Relaxed structures: Ba2Mg2Ga

In Ba2Mg2Ga, one Ga atom in 6 was replaced by Al, Si or Cd. All runs used one cell of 30 atoms, in which the atoms and the lattice relaxed.

Ba2Mg2Ga (P-1), relaxed in r2SCAN:
{"group": "P-1", "cell": {"a": 7.102, "b": 7.106, "c": 8.027, "alpha": 72.55, "beta": 72.56, "gamma": 65.13}, "sites": [["Ba", "2i", 0.0995, 0.2416, 0.8626], ["Ba", "2i", 0.2413, 0.0991, 0.3627], ["Ga", "2i", 0.3053, 0.6948, 0.75], ["Mg", "2i", 0.2996, 0.5502, 0.448], ["Mg", "2i", 0.4499, 0.7003, 0.0518]]}

Ba2Mg2Ga (P-1), relaxed in PBEsol:
{"group": "P-1", "cell": {"a": 6.969, "b": 6.97, "c": 7.95, "alpha": 72.84, "beta": 72.84, "gamma": 64.3}, "sites": [["Ba", "2i", 0.0926, 0.2446, 0.3639], ["Ba", "2i", 0.245, 0.0929, 0.8634], ["Ga", "2i", 0.2998, 0.7003, 0.2499], ["Mg", "2i", 0.2938, 0.5426, 0.9507], ["Mg", "2i", 0.4572, 0.7059, 0.5496]]}

Ba2Mg2Ga (P-1), relaxed in HISS:
{"group": "P-1", "cell": {"a": 7.101, "b": 7.105, "c": 8.094, "alpha": 72.48, "beta": 72.5, "gamma": 65.28}, "sites": [["Ba", "2i", 0.0998, 0.2419, 0.8615], ["Ba", "2i", 0.2414, 0.0994, 0.3616], ["Ga", "2i", 0.305, 0.6951, 0.75], ["Mg", "2i", 0.2981, 0.5507, 0.4481], ["Mg", "2i", 0.4494, 0.7017, 0.0514]]}

Ba2Mg2Ga (P-1), relaxed in HSE06:
{"group": "P-1", "cell": {"a": 7.101, "b": 7.104, "c": 8.104, "alpha": 72.53, "beta": 72.55, "gamma": 65.15}, "sites": [["Ba", "2i", 0.0994, 0.2424, 0.8607], ["Ba", "2i", 0.2418, 0.099, 0.3608], ["Ga", "2i", 0.304, 0.696, 0.75], ["Mg", "2i", 0.2976, 0.5501, 0.4479], ["Mg", "2i", 0.4501, 0.7022, 0.0516]]}

Al substituting for Ga in Ba2Mg2Ga (P-1), 1 in 6, relaxed in r2SCAN:
30
Lattice="3.1487 -3.8315 7.5185 -2.8342 7.6642 7.5425 -11.9723 -0.0034 0.0477" pbc="T T T"
Ba -10.311 0.542 1.087
Al -6.693 1.5 1.909
Ba -3.072 0.545 2.73
Mg -6.374 -0.992 3.398
Mg -12.351 2.868 3.422
Mg -8.45 0.954 4.226
Ba 0.227 -0.544 4.794
Ba -5.752 3.318 4.869
Ga -8.119 -1.501 5.69
Ga -2.133 2.346 5.654
Ba -4.496 -0.513 6.465
Ba -10.479 3.277 6.538
Mg -1.787 -2.872 7.113
Mg -1.79 4.791 7.144
Mg -7.783 0.955 7.188
Mg -3.873 2.873 7.95
Mg -9.855 6.679 7.943
Mg -9.868 -0.967 7.96
Ba -1.176 0.549 8.567
Ba -7.17 4.37 8.599
Ga -3.538 5.318 9.426
Ga -9.536 1.487 9.456
Ba -5.908 0.546 10.292
Ba -11.893 4.371 10.305
Mg -3.204 2.873 10.924
Mg 0.687 0.965 11.686
Mg -5.299 4.789 11.697
Ba -8.589 3.283 12.371
Ga -4.953 2.336 13.193
Ba -1.328 3.293 14.034

Al substituting for Ga in Ba2Mg2Ga (P-1), 1 in 6, relaxed in PBEsol:
30
Lattice="3.1237 -3.7172 7.4746 -2.776 7.434 7.4826 -11.7974 0.001 0.0162" pbc="T T T"
Ba -10.172 0.568 1.048
Al -6.592 1.495 1.877
Ba -3.007 0.566 2.712
Mg -6.197 -0.957 3.376
Mg -12.097 2.797 3.383
Mg -8.381 0.92 4.157
Ba 0.219 -0.559 4.752
Ba -5.672 3.181 4.81
Ga -7.981 -1.495 5.631
Ga -2.089 2.239 5.608
Ba -4.395 -0.535 6.419
Ba -10.293 3.145 6.471
Mg -1.671 -2.79 7.08
Mg -7.578 0.922 7.136
Mg -1.675 4.643 7.109
Mg -9.769 6.485 7.842
Mg -9.773 -0.928 7.858
Mg -3.869 2.791 7.868
Ba -1.152 0.571 8.495
Ba -7.061 4.278 8.512
Ga -9.376 1.489 9.361
Ga -3.462 5.199 9.353
Ba -5.782 0.566 10.216
Ba -11.68 4.283 10.213
Mg -3.06 2.791 10.858
Mg 0.633 0.931 11.588
Mg -5.262 4.639 11.585
Ba -8.449 3.148 12.251
Ga -4.849 2.227 13.09
Ba -1.257 3.157 13.941

Al substituting for Ga in Ba2Mg2Ga (P-1), 1 in 6, relaxed in HISS:
30
Lattice="3.1294 -3.8387 7.5654 -2.8488 7.6761 7.6016 -11.9649 -0.0045 0.0751" pbc="T T T"
Ba -10.306 0.544 1.124
Al -6.694 1.502 1.937
Ba -3.076 0.546 2.751
Mg -6.368 -0.997 3.44
Mg -12.342 2.864 3.476
Mg -8.46 0.963 4.268
Ba 0.214 -0.545 4.837
Ba -5.761 3.318 4.914
Ga -8.126 -1.506 5.747
Ga -2.141 2.346 5.7
Ba -4.506 -0.52 6.523
Ba -10.485 3.281 6.599
Mg -1.798 -2.872 7.177
Mg -1.798 4.806 7.202
Mg -7.787 0.961 7.256
Mg -9.885 -0.977 8.036
Mg -3.894 2.87 8.008
Mg -9.875 6.686 8.02
Ba -1.196 0.546 8.641
Ba -7.184 4.377 8.685
Ga -9.55 1.491 9.544
Ga -3.559 5.329 9.5
Ba -5.926 0.543 10.368
Ba -11.907 4.376 10.397
Mg -3.223 2.869 11.008
Mg 0.654 0.97 11.766
Mg -5.33 4.804 11.794
Ba -8.613 3.287 12.486
Ga -4.982 2.335 13.299
Ba -1.36 3.296 14.127

Al substituting for Ga in Ba2Mg2Ga (P-1), 1 in 6, relaxed in HSE06:
30
Lattice="3.1351 -3.8317 7.5776 -2.8468 7.6625 7.6111 -11.9708 -0.0037 0.0689" pbc="T T T"
Ba -10.313 0.547 1.126
Al -6.697 1.504 1.936
Ba -3.074 0.548 2.749
Mg -6.362 -0.994 3.438
Mg -12.34 2.86 3.473
Mg -8.467 0.962 4.268
Ba 0.216 -0.546 4.85
Ba -5.764 3.308 4.921
Ga -2.138 2.335 5.708
Ga -8.127 -1.51 5.75
Ba -4.503 -0.523 6.527
Ba -10.485 3.274 6.596
Mg -1.791 -2.867 7.188
Mg -1.788 4.798 7.21
Mg -7.78 0.961 7.258
Mg -9.893 -0.973 8.045
Mg -3.899 2.866 8.018
Mg -9.884 6.675 8.031
Ba -1.195 0.548 8.659
Ba -7.184 4.373 8.699
Ga -3.557 5.329 9.512
Ga -9.55 1.496 9.552
Ba -5.922 0.546 10.373
Ba -11.906 4.371 10.4
Mg -3.213 2.865 11.019
Mg 0.655 0.968 11.786
Mg -5.333 4.797 11.812
Ba -8.613 3.28 12.505
Ga -4.978 2.324 13.315
Ba -1.353 3.288 14.14

Si substituting for Ga in Ba2Mg2Ga (P-1), 1 in 6, relaxed in r2SCAN:
30
Lattice="3.1507 -3.8187 7.4665 -2.8115 7.6363 7.479 -11.9273 -0.0016 0.0266" pbc="T T T"
Ba -10.236 0.554 1.035
Si -6.662 1.473 1.894
Ba -3.092 0.556 2.72
Mg -6.341 -0.947 3.348
Mg -12.264 2.841 3.37
Mg -8.432 0.972 4.144
Ba -5.735 3.264 4.74
Ba 0.226 -0.543 4.755
Ga -8.077 -1.486 5.596
Ga -2.105 2.317 5.614
Ba -4.446 -0.571 6.515
Ba -10.413 3.303 6.49
Mg -1.753 -2.849 7.095
Mg -7.725 0.951 7.098
Mg -1.783 4.784 7.086
Mg -9.828 -0.959 7.885
Mg -3.853 2.848 7.864
Mg -9.804 6.695 7.907
Ba -1.185 0.518 8.512
Ba -7.109 4.345 8.511
Ga -3.532 5.31 9.342
Ga -9.47 1.472 9.359
Ba -5.842 0.534 10.209
Ba -11.845 4.331 10.204
Mg -3.192 2.872 10.826
Mg 0.716 0.937 11.591
Mg -5.272 4.795 11.619
Ba -8.555 3.29 12.217
Ga -4.92 2.348 13.108
Ba -1.293 3.286 13.926

Si substituting for Ga in Ba2Mg2Ga (P-1), 1 in 6, relaxed in PBEsol:
30
Lattice="3.1223 -3.7111 7.4138 -2.7556 7.4217 7.4136 -11.7553 0.0002 0" pbc="T T T"
Ba -10.098 0.577 0.99
Si -6.565 1.472 1.864
Ba -3.032 0.578 2.707
Mg -6.176 -0.912 3.325
Mg -12.013 2.765 3.333
Mg -8.363 0.944 4.069
Ba 0.223 -0.565 4.706
Ba -5.66 3.14 4.672
Ga -7.949 -1.483 5.536
Ga -2.06 2.209 5.568
Ba -10.234 3.174 6.426
Ba -4.354 -0.588 6.465
Mg -7.532 0.922 7.037
Mg -1.669 4.648 7.045
Mg -1.653 -2.771 7.058
Mg -9.735 -0.928 7.785
Mg -3.846 2.778 7.768
Mg -9.713 6.512 7.81
Ba -1.168 0.536 8.437
Ba -7 4.259 8.419
Ga -9.311 1.468 9.264
Ga -3.464 5.203 9.258
Ba -5.72 0.553 10.117
Ba -11.636 4.24 10.111
Mg -3.061 2.801 10.747
Mg 0.668 0.903 11.487
Mg -5.239 4.66 11.503
Ba -8.415 3.166 12.098
Ga -4.822 2.242 12.992
Ba -1.234 3.157 13.817

Si substituting for Ga in Ba2Mg2Ga (P-1), 1 in 6, relaxed in HISS:
30
Lattice="3.1331 -3.824 7.5076 -2.8241 7.6468 7.532 -11.9147 -0.0002 0.0502" pbc="T T T"
Ba -10.225 0.555 1.071
Si -6.659 1.479 1.921
Ba -3.096 0.556 2.734
Mg -6.336 -0.946 3.379
Mg -12.247 2.837 3.416
Mg -8.441 0.982 4.184
Ba 0.214 -0.541 4.794
Ba -5.74 3.26 4.781
Ga -8.076 -1.492 5.646
Ga -2.113 2.312 5.656
Ba -10.413 3.315 6.545
Ba -4.453 -0.583 6.568
Mg -1.751 -2.842 7.149
Mg -1.795 4.796 7.135
Mg -7.725 0.959 7.16
Mg -3.876 2.845 7.919
Mg -9.843 -0.967 7.951
Mg -9.813 6.709 7.979
Ba -1.205 0.517 8.578
Ba -7.12 4.352 8.588
Ga -9.481 1.474 9.435
Ga -3.549 5.323 9.407
Ba -5.851 0.533 10.279
Ba -11.853 4.337 10.283
Mg -3.205 2.872 10.9
Mg 0.689 0.942 11.661
Mg -5.294 4.811 11.704
Ba -8.574 3.299 12.313
Ga -4.94 2.352 13.203
Ba -1.317 3.289 14.006

Si substituting for Ga in Ba2Mg2Ga (P-1), 1 in 6, relaxed in HSE06:
30
Lattice="3.1388 -3.8169 7.5226 -2.8236 7.6327 7.5448 -11.9248 -0.0001 0.0455" pbc="T T T"
Ba -10.235 0.558 1.074
Si -6.665 1.484 1.921
Ba -3.097 0.558 2.734
Mg -6.333 -0.942 3.381
Mg -12.25 2.834 3.416
Mg -8.452 0.982 4.187
Ba 0.215 -0.544 4.808
Ba -5.745 3.249 4.792
Ga -8.082 -1.496 5.653
Ga -2.114 2.301 5.666
Ba -10.417 3.304 6.547
Ba -4.452 -0.584 6.572
Mg -1.785 4.787 7.145
Mg -1.746 -2.836 7.162
Mg -7.722 0.957 7.167
Mg -3.882 2.841 7.933
Mg -9.855 -0.965 7.964
Mg -9.826 6.697 7.992
Ba -1.205 0.52 8.599
Ba -7.123 4.348 8.607
Ga -9.485 1.479 9.449
Ga -3.547 5.321 9.423
Ba -5.851 0.536 10.288
Ba -11.857 4.334 10.291
Mg -3.195 2.866 10.917
Mg 0.686 0.941 11.684
Mg -5.3 4.801 11.727
Ba -8.577 3.289 12.34
Ga -4.937 2.339 13.226
Ba -1.312 3.279 14.027

Cd substituting for Ga in Ba2Mg2Ga (P-1), 1 in 6, relaxed in r2SCAN:
30
Lattice="3.1683 -3.8254 7.5497 -2.836 7.6575 7.5698 -12.0164 -0.0041 0.0348" pbc="T T T"
Ba -10.383 0.528 1.084
Cd -6.715 1.524 1.909
Ba -3.044 0.536 2.728
Mg -6.397 -0.992 3.426
Mg -12.403 2.886 3.423
Mg -8.497 0.945 4.255
Ba 0.226 -0.544 4.816
Ba -5.754 3.313 4.911
Ga -8.135 -1.5 5.719
Ga -2.153 2.334 5.658
Ba -4.507 -0.508 6.453
Ba -10.511 3.257 6.541
Mg -1.763 -2.87 7.116
Mg -7.781 0.963 7.219
Mg -1.797 4.754 7.163
Mg -9.881 6.67 7.93
Mg -9.886 -0.946 7.97
Mg -3.902 2.86 7.991
Ba -1.154 0.59 8.585
Ba -7.202 4.382 8.632
Ga -9.568 1.509 9.483
Ga -3.527 5.3 9.461
Ba -5.935 0.573 10.34
Ba -11.923 4.396 10.331
Mg -3.181 2.856 10.97
Mg 0.683 0.976 11.731
Mg -5.299 4.757 11.725
Ba -8.608 3.266 12.424
Ga -4.95 2.322 13.237
Ba -1.317 3.284 14.084

Cd substituting for Ga in Ba2Mg2Ga (P-1), 1 in 6, relaxed in PBEsol:
30
Lattice="3.1418 -3.7119 7.5027 -2.7774 7.4274 7.5065 -11.8403 -0.001 0.0044" pbc="T T T"
Ba -10.243 0.553 1.046
Cd -6.614 1.516 1.877
Ba -2.98 0.555 2.709
Mg -6.219 -0.959 3.395
Mg -12.146 2.809 3.386
Mg -8.423 0.91 4.176
Ba 0.221 -0.558 4.774
Ba -5.674 3.177 4.85
Ga -2.104 2.23 5.614
Ga -8.007 -1.496 5.652
Ba -4.407 -0.529 6.404
Ba -10.32 3.131 6.471
Mg -1.653 -2.789 7.087
Mg -1.677 4.612 7.125
Mg -7.586 0.922 7.161
Mg -9.796 6.474 7.831
Mg -9.798 -0.915 7.87
Mg -3.887 2.784 7.905
Ba -1.131 0.608 8.513
Ba -7.089 4.283 8.543
Ga -9.407 1.505 9.384
Ga -3.45 5.183 9.387
Ba -11.71 4.301 10.232
Ba -5.807 0.591 10.254
Mg -3.041 2.777 10.9
Mg 0.633 0.939 11.626
Mg -5.262 4.609 11.614
Ba -8.471 3.136 12.297
Ga -4.841 2.212 13.132
Ba -1.247 3.147 13.989

Cd substituting for Ga in Ba2Mg2Ga (P-1), 1 in 6, relaxed in HISS:
30
Lattice="3.15 -3.8317 7.6138 -2.85 7.6704 7.6469 -12.0121 -0.0065 0.0613" pbc="T T T"
Ba -10.383 0.527 1.126
Cd -6.713 1.521 1.944
Ba -3.044 0.538 2.749
Mg -6.392 -1.007 3.48
Mg -12.403 2.884 3.483
Mg -8.505 0.954 4.317
Ba 0.213 -0.544 4.869
Ba -5.762 3.324 4.986
Ga -2.164 2.334 5.716
Ga -8.141 -1.504 5.793
Ba -4.516 -0.507 6.509
Ba -10.522 3.256 6.613
Mg -1.775 -2.868 7.184
Mg -1.809 4.765 7.238
Mg -7.779 0.975 7.309
Mg -9.905 6.67 8.017
Mg -9.898 -0.952 8.063
Mg -3.925 2.851 8.073
Ba -1.167 0.593 8.676
Ba -7.218 4.393 8.736
Ga -9.584 1.517 9.593
Ga -3.547 5.305 9.556
Ba -5.959 0.574 10.445
Ba -11.941 4.404 10.444
Mg -3.196 2.845 11.08
Mg 0.645 0.985 11.838
Mg -5.329 4.77 11.844
Ba -8.635 3.265 12.571
Ga -4.982 2.323 13.371
Ba -1.347 3.292 14.207

Cd substituting for Ga in Ba2Mg2Ga (P-1), 1 in 6, relaxed in HSE06:
30
Lattice="3.1556 -3.8246 7.6235 -2.8477 7.6567 7.6539 -12.0184 -0.0063 0.0552" pbc="T T T"
Ba -10.391 0.53 1.127
Cd -6.716 1.526 1.942
Ba -3.043 0.541 2.746
Mg -6.384 -1.004 3.477
Mg -12.399 2.879 3.478
Mg -8.513 0.951 4.313
Ba 0.215 -0.546 4.881
Ba -5.765 3.315 4.99
Ga -2.161 2.323 5.721
Ga -8.142 -1.509 5.794
Ba -4.513 -0.511 6.512
Ba -10.52 3.248 6.608
Mg -1.767 -2.866 7.194
Mg -1.796 4.758 7.245
Mg -7.774 0.973 7.308
Mg -9.916 6.659 8.026
Mg -9.908 -0.95 8.069
Mg -3.929 2.848 8.08
Ba -1.166 0.594 8.692
Ba -7.219 4.387 8.748
Ga -9.585 1.522 9.597
Ga -3.543 5.305 9.566
Ba -5.954 0.576 10.445
Ba -11.94 4.398 10.445
Mg -3.188 2.843 11.089
Mg 0.647 0.983 11.854
Mg -5.333 4.763 11.857
Ba -8.635 3.257 12.584
Ga -4.98 2.311 13.384
Ba -1.34 3.282 14.216
